LiScPtSi (F-43m)

The starting structure is a calculated one from the Open Quantum Materials Database.

We optimised the atoms and lattice with plane-wave r2SCAN in VASP, keeping the symmetry. We then ran the hybrid HSE06 (VASP) on the result.

Computing times, on virtual CPUs of a shared Intel Xeon server
Method | k-points | One run
r2SCAN (VASP) | 8×8×8 | not given
MS2 (GPAW) | 8×8×8 | 43 s on 2 CPUs
HSE06 (VASP) | 4×4×4 | not given
DD-RSH-CAM (VASP) | 4×4×4 | not given
RPA@r2SCAN (VASP) | n/a | not given
One run is the wall time to compute the 4-atom cell from scratch, at fixed geometry with those k-points, plus any analysis of its bands, orbitals and charges, which differs between methods. One run of DD-RSH-CAM (VASP) leaves out the run for its permittivity. The RPA's time for a cell covers about twenty starts of its program, on the primitive cell and several k-meshes, which count as one run.

Spin-orbit coupling is left out of the gap, though the crystal holds Pt. A mobility here is the drift mobility that phonons alone allow, with no impurities, defects or alloy disorder; a Hall mobility can be 0.6 to 2 times that. It is from the Boltzmann equation at the r2SCAN geometry, with bands fitted to a separate HSE06 run and spin–orbit coupling added. The phonons and couplings are PBEsol's, as the program for them takes no meta-GGA. The phonons are adjusted to match the speeds of sound and zone-centre vibrations of r2SCAN (VASP), and PBEsol's permittivity is lowered by a rule tuned to measured ones. In tests with r2SCAN the mobility was 0.7 to 1.2 times the highest measured one for the purest crystals (Si, Ge, GaAs and InP). Across 33 crystals this ratio was typically 1.3, as it was with PBEsol, and between 0.8 and 5 in four cases out of five. A change of under about 10% can be numerical.

The crystal is cubic (F-43m). Its primitive cell in extended XYZ format, in Å:
4
Lattice="0 3.0899 3.0899 3.0899 0 3.0899 3.0899 3.0899 0" pbc="T T T"
Li 0 0 0
Si 1.545 1.545 1.545
Sc 4.635 4.635 4.635
Pt 3.09 3.09 3.09

Method | Band gap (eV) | Formation energy (eV/atom) | Volume per atom (Å³) | Electron mobility at 300 K (mean over directions), in cm²/(V s)
r2SCAN | 1.37 | −0.995 | 14.75 | 33.6
HSE06 | 1.55 | n/a | n/a | n/a

In r2SCAN the gap is indirect; the valence edge is mainly Sc d and Pt p; the conduction edge is mainly Pt d and Sc d.

At 0 K, r2SCAN finds no imaginary vibration at the zone centre. The RPA's numerical error is about 5 meV per atom in a crystal with a clear gap and 15 in one without, or at times three times that, so it doesn't resolve smaller differences. In RPA@r2SCAN (VASP), at the r2SCAN geometry, this crystal's formation energy from the elements is −0.898 eV/atom.